Relaxed structures: Hf7ZrCN7

One point defect at a time was put into Hf7ZrCN7: N vacancy (site 1 of 7); N vacancy (site 5 of 7); N vacancy (site 6 of 7). The perfect cell has 32 atoms. Its lattice was held, and the atoms relaxed.

A neutral N vacancy (site 1 of 7) in Hf7ZrCN7 (P1), 32-atom cell, relaxed in PBEsol:
31
Lattice="1.3236 3.1468 -5.2811 -1.3223 3.1427 5.279 9.8321 -1.5721 5.2691" pbc="T T T"
Hf 1.785 3.147 -1.467
C 8.53 1.575 -0.669
Hf 7.035 3.151 -0.107
N 0.021 0.001 0.015
Zr 4.142 1.573 0.1
N 2.542 3.144 0.645
N 2.617 0 0.668
Hf 1.113 1.543 1.222
Hf 1.108 4.742 1.221
N 5.243 0.001 1.342
N 5.231 3.146 1.337
Hf 9.405 1.574 1.417
N 7.871 0.002 1.974
N 7.867 3.145 1.972
Hf 6.373 1.574 2.535
Hf 6.35 4.716 2.526
N -0.648 1.571 2.628
N -0.647 4.716 2.628
Hf 3.503 0 2.747
Hf 3.474 3.144 2.739
N 1.961 1.575 3.282
N 1.955 4.713 3.278
Hf 0.407 3.144 3.84
N 4.585 1.571 3.927
N 4.568 4.718 3.924
Hf 8.708 -0.025 4.04
Hf 8.708 3.173 4.04
C 7.284 1.573 4.635
Hf 5.705 3.14 5.171
Zr 2.814 1.571 5.382
Hf 8.035 1.571 6.73

A neutral N vacancy (site 5 of 7) in Hf7ZrCN7 (P1), 32-atom cell, relaxed in PBEsol:
31
Lattice="1.3236 3.1468 -5.2811 -1.3223 3.1427 5.279 9.8321 -1.5721 5.2691" pbc="T T T"
Hf 1.773 3.144 -1.43
C 8.546 1.575 -0.662
Hf 7.031 3.145 -0.11
N 0.092 -0.001 0.028
N 0.02 3.144 0.013
Zr 4.172 1.598 0.093
N 2.613 3.144 0.667
Hf 1.07 1.594 1.21
Hf 1.07 4.692 1.211
N 5.192 0.001 1.331
N 5.248 3.146 1.346
Hf 9.409 1.574 1.42
N 7.876 3.146 1.97
Hf 6.342 1.573 2.525
Hf 6.341 4.718 2.526
N -0.653 1.57 2.628
N -0.658 4.718 2.627
Hf 3.471 3.145 2.739
Hf 3.507 0.001 2.782
N 1.952 1.571 3.278
N 1.952 4.716 3.278
Hf 0.409 3.142 3.805
N 4.572 1.573 3.928
N 4.579 4.717 3.927
Hf 8.734 0.002 4.059
Hf 8.731 3.143 4.057
C 7.209 1.573 4.614
Hf 5.684 3.145 5.166
Zr 2.845 1.55 5.377
Hf 8.061 1.573 6.694
N 6.543 3.142 7.248

A neutral N vacancy (site 6 of 7) in Hf7ZrCN7 (P1), 32-atom cell, relaxed in PBEsol:
31
Lattice="1.3236 3.1468 -5.2811 -1.3223 3.1427 5.279 9.8321 -1.5721 5.2691" pbc="T T T"
Hf 1.772 3.147 -1.428
C 8.535 1.574 -0.663
Hf 7.039 3.115 -0.092
N 0.026 -0.001 0.012
N 0.008 3.146 0.009
Zr 4.178 1.573 0.114
N 2.61 0.004 0.666
N 2.604 3.142 0.662
Hf 1.107 1.573 1.208
Hf 1.079 4.716 1.199
N 5.243 0.002 1.348
N 5.243 3.144 1.348
Hf 9.398 1.575 1.417
N 7.885 3.146 1.971
Hf 6.388 1.574 2.498
Hf 6.342 4.718 2.527
N -0.633 1.571 2.635
N -0.646 4.716 2.631
Hf 3.468 -0.027 2.724
Hf 3.464 3.176 2.723
N 2.016 1.572 3.293
N 1.947 4.717 3.279
Hf 0.444 3.143 3.853
N 4.573 4.716 3.92
Hf 8.708 3.14 4.049
Hf 8.715 0.003 4.051
C 7.134 1.571 4.594
Hf 5.714 3.173 5.187
Zr 2.81 1.571 5.417
Hf 8.051 1.571 6.69
N 6.556 3.144 7.25
